Relaxed structures: CoAs3

Shear strain was applied to CoAs3 between [001] and [110]. The strain is the decrease of the right angle between them, in hundredths of a radian. Only the atoms relaxed in the strained cells.

CoAs3 (Im-3), relaxed in r2SCAN (VASP):
{"group": "Im-3", "cell": {"a": 8.196}, "sites": [["As", "24g", 0, 0.1509, 0.3416], ["Co", "8c", 0.25, 0.25, 0.25]]}

CoAs3 (Im-3), +1.5% shear strain between [001] and [110], relaxed in r2SCAN (VASP):
{"group": "P-1", "cell": {"a": 7.048, "b": 7.098, "c": 7.098, "alpha": 109.47, "beta": 109.18, "gamma": 109.18}, "sites": [["As", "2i", 0.1505, 0.4925, 0.3414], ["As", "2i", 0.1512, 0.8095, 0.6589], ["As", "2i", 0.1908, 0.3408, 0.8484], ["As", "2i", 0.3409, 0.8486, 0.1905], ["As", "2i", 0.3423, 0.1513, 0.4925], ["As", "2i", 0.4925, 0.3418, 0.1511], ["Co", "1b", 0, 0, 0.5], ["Co", "1c", 0, 0.5, 0], ["Co", "1d", 0.5, 0, 0], ["Co", "1h", 0.5, 0.5, 0.5]]}

CoAs3 (Im-3), +1.5% shear strain between [001] and [110], relaxed in PBE (VASP):
{"group": "P-1", "cell": {"a": 7.109, "b": 7.16, "c": 7.16, "alpha": 109.47, "beta": 109.18, "gamma": 109.18}, "sites": [["As", "2i", 0.1515, 0.4933, 0.3411], ["As", "2i", 0.1523, 0.8109, 0.6593], ["As", "2i", 0.1894, 0.3404, 0.8472], ["As", "2i", 0.3405, 0.8474, 0.1891], ["As", "2i", 0.342, 0.1524, 0.4933], ["As", "2i", 0.4932, 0.3415, 0.1522], ["Co", "1b", 0, 0, 0.5], ["Co", "1c", 0, 0.5, 0], ["Co", "1d", 0.5, 0, 0], ["Co", "1h", 0.5, 0.5, 0.5]]}

CoAs3 (Im-3), +3% shear strain between [001] and [110], relaxed in r2SCAN (VASP):
{"group": "P-1", "cell": {"a": 6.998, "b": 7.098, "c": 7.098, "alpha": 109.47, "beta": 108.89, "gamma": 108.89}, "sites": [["As", "2i", 0.1501, 0.4927, 0.3413], ["As", "2i", 0.1515, 0.8097, 0.6593], ["As", "2i", 0.1909, 0.34, 0.8477], ["As", "2i", 0.3403, 0.8481, 0.1903], ["As", "2i", 0.343, 0.1518, 0.4927], ["As", "2i", 0.4925, 0.342, 0.1514], ["Co", "1b", 0, 0, 0.5], ["Co", "1c", 0, 0.5, 0], ["Co", "1d", 0.5, 0, 0], ["Co", "1h", 0.5, 0.5, 0.5]]}

CoAs3 (Im-3), +3% shear strain between [001] and [110], relaxed in PBE (VASP):
{"group": "P-1", "cell": {"a": 7.059, "b": 7.16, "c": 7.16, "alpha": 109.47, "beta": 108.89, "gamma": 108.89}, "sites": [["As", "2i", 0.151, 0.4934, 0.3409], ["As", "2i", 0.1527, 0.8112, 0.6597], ["As", "2i", 0.1895, 0.3395, 0.8464], ["As", "2i", 0.3398, 0.8469, 0.1888], ["As", "2i", 0.3428, 0.1529, 0.4934], ["As", "2i", 0.4932, 0.3417, 0.1525], ["Co", "1b", 0, 0, 0.5], ["Co", "1c", 0, 0.5, 0], ["Co", "1d", 0.5, 0, 0], ["Co", "1h", 0.5, 0.5, 0.5]]}

CoAs3 (Im-3), +4.5% shear strain between [001] and [110], relaxed in r2SCAN (VASP):
{"group": "P-1", "cell": {"a": 6.948, "b": 7.099, "c": 7.099, "alpha": 109.46, "beta": 108.6, "gamma": 108.6}, "sites": [["As", "2i", 0.1497, 0.4928, 0.3411], ["As", "2i", 0.1517, 0.8099, 0.6597], ["As", "2i", 0.1912, 0.3393, 0.8471], ["As", "2i", 0.3396, 0.8477, 0.1901], ["As", "2i", 0.3437, 0.1523, 0.4928], ["As", "2i", 0.4925, 0.3422, 0.1517], ["Co", "1b", 0, 0, 0.5], ["Co", "1c", 0, 0.5, 0], ["Co", "1d", 0.5, 0, 0], ["Co", "1h", 0.5, 0.5, 0.5]]}

CoAs3 (Im-3), +4.5% shear strain between [001] and [110], relaxed in PBE (VASP):
{"group": "P-1", "cell": {"a": 7.008, "b": 7.16, "c": 7.16, "alpha": 109.46, "beta": 108.6, "gamma": 108.6}, "sites": [["As", "2i", 0.1505, 0.4934, 0.3407], ["As", "2i", 0.153, 0.8115, 0.6602], ["As", "2i", 0.1898, 0.3387, 0.8457], ["As", "2i", 0.3391, 0.8463, 0.1886], ["As", "2i", 0.3436, 0.1534, 0.4934], ["As", "2i", 0.4933, 0.3419, 0.1528], ["Co", "1b", 0, 0, 0.5], ["Co", "1c", 0, 0.5, 0], ["Co", "1d", 0.5, 0, 0], ["Co", "1h", 0.5, 0.5, 0.5]]}
